Relaxed structures: Ta3Mo

The outermost plane of Mo on both faces of a (100) film of Ta3Mo was replaced by V, Cr or W. The film has 16 atoms in its cell. They relaxed, at the in-plane lattice that an earlier step gave it.

A (100) film of Ta3Mo, about 9 Å thick ({110} on the underlying cubic axes), relaxed in PBEsol:
16
Lattice="6.5181 0 0 0 4.5474 0 0 0 19.9568" pbc="T T F"
Mo 0.849 0 6.637
Ta 4.112 0 6.628
Ta 2.398 2.274 6.64
Ta 5.82 2.274 6.654
Ta 2.438 0 8.787
Ta 5.786 0 8.815
Ta 4.105 2.274 8.831
Mo 0.856 2.274 8.85
Ta 4.08 0 11.142
Mo 2.492 2.274 11.107
Ta 5.761 2.274 11.125
Ta 0.91 0 11.17
Mo 2.498 0 13.32
Ta 5.753 0 13.329
Ta 0.949 2.274 13.316
Ta 4.046 2.274 13.303

A (100) film of Ta3Mo, about 9 Å thick ({110} on the underlying cubic axes), relaxed in r2SCAN:
16
Lattice="6.5181 0 0 0 4.5474 0 0 0 19.9568" pbc="T T F"
Mo 0.848 0 6.583
Ta 4.11 0 6.583
Ta 2.397 2.274 6.601
Ta 5.817 2.274 6.617
Ta 2.433 0 8.771
Ta 5.789 0 8.805
Mo 0.856 2.274 8.842
Ta 4.102 2.274 8.827
Mo 2.492 2.274 11.115
Ta 5.764 2.274 11.13
Ta 0.914 0 11.186
Ta 4.077 0 11.151
Ta 4.049 2.274 13.34
Mo 2.499 0 13.374
Ta 5.756 0 13.374
Ta 0.95 2.274 13.356

A (100) film of Ta3Mo, about 9 Å thick ({110} on the underlying cubic axes), with V for the outermost Mo, relaxed in PBEsol:
16
Lattice="6.5181 0 0 0 4.5474 0 0 0 19.7016" pbc="T T F"
Ta 4.124 0 6.53
Ta 2.392 2.274 6.534
Ta 5.834 2.274 6.546
V 0.845 0 6.569
Ta 2.435 0 8.657
Ta 5.794 0 8.698
Mo 0.859 2.274 8.725
Ta 4.104 2.274 8.71
Ta 0.913 0 11.045
Ta 4.072 0 11.004
Mo 2.489 2.274 10.977
Ta 5.762 2.274 10.992
V 2.502 0 13.133
Ta 5.742 0 13.172
Ta 0.956 2.274 13.168
Ta 4.032 2.274 13.155

A (100) film of Ta3Mo, about 9 Å thick ({110} on the underlying cubic axes), with V for the outermost Mo, relaxed in r2SCAN:
16
Lattice="6.5181 0 0 0 4.5474 0 0 0 19.7016" pbc="T T F"
V 0.841 0 6.51
Ta 4.12 0 6.492
Ta 2.387 2.274 6.489
Ta 5.832 2.274 6.507
Ta 2.429 0 8.637
Ta 5.797 0 8.687
Mo 0.858 2.274 8.713
Ta 4.1 2.274 8.7
Ta 4.069 0 11.015
Mo 2.49 2.274 10.989
Ta 5.765 2.274 11.002
Ta 0.919 0 11.064
V 2.507 0 13.191
Ta 5.746 0 13.209
Ta 0.961 2.274 13.212
Ta 4.034 2.274 13.195

A (100) film of Ta3Mo, about 9 Å thick ({110} on the underlying cubic axes), with Cr for the outermost Mo, relaxed in PBEsol:
16
Lattice="6.5181 0 0 0 4.5474 0 0 0 19.7016" pbc="T T F"
Ta 4.127 0 6.536
Ta 2.359 2.274 6.535
Ta 5.873 2.274 6.55
Cr 0.848 0 6.672
Ta 2.428 0 8.642
Ta 5.801 0 8.692
Mo 0.857 2.274 8.737
Ta 4.112 2.274 8.69
Ta 4.064 0 11.009
Mo 2.491 2.274 10.965
Ta 5.754 2.274 11.012
Ta 0.92 0 11.059
Cr 2.5 0 13.03
Ta 5.739 0 13.166
Ta 0.989 2.274 13.167
Ta 3.993 2.274 13.152

A (100) film of Ta3Mo, about 9 Å thick ({110} on the underlying cubic axes), with Cr for the outermost Mo, relaxed in r2SCAN:
16
Lattice="6.5181 0 0 0 4.5474 0 0 0 19.7016" pbc="T T F"
Ta 4.123 0 6.498
Ta 2.349 2.274 6.497
Ta 5.874 2.274 6.515
Cr 0.846 0 6.623
Ta 2.422 0 8.624
Ta 5.804 0 8.677
Mo 0.856 2.274 8.726
Ta 4.109 2.274 8.681
Ta 4.062 0 11.024
Mo 2.492 2.274 10.975
Ta 5.757 2.274 11.021
Ta 0.925 0 11.077
Cr 2.502 0 13.079
Ta 5.743 0 13.204
Ta 0.999 2.274 13.205
Ta 3.992 2.274 13.186

A (100) film of Ta3Mo, about 9 Å thick ({110} on the underlying cubic axes), with W for the outermost Mo, relaxed in PBEsol:
16
Lattice="6.5181 0 0 0 4.5474 0 0 0 19.7016" pbc="T T F"
W 0.849 0 6.51
Ta 4.113 0 6.49
Ta 2.401 2.274 6.499
Ta 5.817 2.274 6.516
Ta 2.441 0 8.665
Ta 5.783 0 8.692
Mo 0.856 2.274 8.719
Ta 4.104 2.274 8.703
Ta 0.907 0 11.037
Ta 4.083 0 11.009
Mo 2.491 2.274 10.982
Ta 5.762 2.274 10.999
W 2.499 0 13.191
Ta 5.753 0 13.211
Ta 0.947 2.274 13.203
Ta 4.049 2.274 13.186

A (100) film of Ta3Mo, about 9 Å thick ({110} on the underlying cubic axes), with W for the outermost Mo, relaxed in r2SCAN:
16
Lattice="6.5181 0 0 0 4.5474 0 0 0 19.7016" pbc="T T F"
Ta 4.109 0 6.445
W 0.846 0 6.462
Ta 2.398 2.274 6.457
Ta 5.814 2.274 6.478
Ta 2.436 0 8.648
Ta 5.787 0 8.683
Mo 0.855 2.274 8.712
Ta 4.101 2.274 8.699
Ta 4.079 0 11.019
Mo 2.493 2.274 10.99
Ta 5.765 2.274 11.003
Ta 0.912 0 11.054
W 2.502 0 13.239
Ta 0.95 2.274 13.244
Ta 4.052 2.274 13.224
Ta 5.757 0 13.257
